Computed properties of YMn3Ga4O12 (Im-3)

YMn3Ga4O12 was modelled from YMn3Al4O12 (Im-3) by replacing Al by Ga.

Our DFT code relaxed the cell in HSE06, with our DFT code's soft PAW datasets, plane waves to 420 eV, Gaussian smearing of 0.02 eV, and energies, forces and stresses corrected to twice the k-points along each axis by r2SCAN's change. A copy was also relaxed with r2SCAN (our DFT code).

Computing times, on virtual CPUs of a shared AMD EPYC server
Method | k-points | One run
HSE06 (our DFT code) | 3×3×3 | 75 s on 2 CPUs
r2SCAN (our DFT code) | 5×5×5 | 70 s on 1 CPU
r2SCAN+rVV10 (our DFT code) | 5×5×5 | 47 s on 1 CPU
mTASK (VASP) | 5×5×5 | not given
DD-RSH-CAM (our DFT code) | 3×3×3 | 1.7 min on 2 CPUs
PBEsol+DMFT (w2dynamics) | 6×6×6 | not given
One run is the wall time to compute the 20-atom cell from scratch, at fixed geometry with those k-points, plus any analysis of its bands, orbitals and charges, which differs between methods. One run of DD-RSH-CAM (our DFT code) leaves out the run for its permittivity. Semilocal runs correct the energies, forces and stresses of HSE06 (our DFT code) for a coarse k-mesh, and a single run's time leaves them out. DMFT's k-points and times are for primitive cells, which can have fewer atoms, and one run covers its bands and all the iterations of its loop.

The formation energy's elemental references include antiferromagnetic fcc Mn. The HSE06 k-mesh is coarse, which can put its gap about 0.05 eV off. Bulk YMn3Ga4O12 was computed with parallel spins. At its relaxed geometry under PBEsol, one antiparallel start ends about 25 meV per magnetic atom lower, so the moment, gap and stability given are not the ground state's.

The crystal is cubic (Im-3). Its primitive cell in extended XYZ format, in Å:
20
Lattice="-3.6738 3.6738 3.6738 3.6738 -3.6738 3.6738 3.6738 3.6738 -3.6738" pbc="T T T"
O 5.094 1.271 0
O -1.421 2.402 3.674
O 1.421 2.402 3.674
O 2.253 1.271 0
O 2.402 3.674 -1.421
O 1.271 0 5.094
O 1.271 0 2.253
O 2.402 3.674 1.421
O 0 2.253 1.271
O 3.674 1.421 2.402
O 3.674 -1.421 2.402
O 0 5.094 1.271
Ga -1.837 1.837 1.837
Ga 1.837 1.837 1.837
Ga 1.837 -1.837 1.837
Ga 1.837 1.837 -1.837
Mn 0 0 3.674
Mn 0 3.674 0
Mn 3.674 0 0
Y 0 0 0

At 0 K, PBEsol in our DFT code finds no imaginary vibration at the zone centre.

Property | Method and value
Band gap (eV) | HSE06 gives 4.57, r2SCAN gives 2.89
Formation energy (eV/atom) | HSE06 gives −2.120, r2SCAN gives −2.288
Spin moment per atom (μB) | HSE06 gives 0.60, r2SCAN gives 0.60
Volume per atom (Å³) | HSE06 gives 9.92, r2SCAN gives 9.94

The hybrid DD-RSH-CAM in our DFT code disagrees on the band gap, giving 5.87 eV. Dynamical mean-field theory (PBEsol+DMFT in w2dynamics; U = 6.8 eV and J = 0.76 eV on Mn d; a static U of 8 eV on O p) describes the paramagnet at 600 K. Such results depend on U and J, and a gap is typically 0.6 eV off. The paramagnet is an insulator, whose states are 54% Mn d just below the gap and 64% just above. It has a gap of about 3.5 eV and unscreened d moments of up to 4.0 μB.